Computed properties of Fe9Pt2Pd (P4/mmm)

The starting structure is that of Fe3Pt (Pm-3m), with 1/3 of the Pt replaced by Pd in one ordered arrangement.

Method
PBE: plane-wave DFT (VASP), gave the structure

Computing times, on virtual CPUs of a shared server
Method | k-points | One run
PBE (VASP) | 9×9×3 | 2.3 min on 12 CPUs
revTPSS (VASP) | 9×9×3 | 26 min on 16 CPUs
One run is the wall time to compute the 12-atom cell from scratch, at fixed geometry with those k-points, plus any analysis of its bands, orbitals and charges, which differs between methods.

The density of states is a broadened average over interpolated bands, and can be 20% or more from the value at the Fermi level itself. The spins were started parallel, and another order may lie lower.

Structure
data_Fe9Pt2Pd
_symmetry_space_group_name_H-M 'P4/mmm'
_symmetry_Int_Tables_number 123
_cell_length_a 3.738
_cell_length_b 3.738
_cell_length_c 11.15
_cell_angle_alpha 90
_cell_angle_beta 90
_cell_angle_gamma 90
loop_
_atom_site_label
_atom_site_fract_x
_atom_site_fract_y
_atom_site_fract_z
Fe1 0 0.5 0.5
Fe2 0.5 0.5 0.3339
Fe3 0 0.5 0.1663
Fe4 0.5 0.5 0
Pd1 0 0 0
Pt1 0 0 0.3329

Properties
Method | Formation energy (eV/atom) | Spin moment per atom (μB) | Volume per atom (Å³) | Density of states within 0.4 eV of E_F (states/eV per atom)
PBE | −0.027 | 2.11 | 12.98 | 1.09

It has no band gap in PBE, and the states at the Fermi level are mainly Fe d. Local-orbital LDA in the program SIESTA disagrees on the volume per atom, giving 11.89 Å³. Local-orbital PBEsol in the program CP2K has no result, as it didn't converge within the allowed steps. The machine-learned potential SevenNet-l3i5 has no result, as it relaxes the crystal to another structure.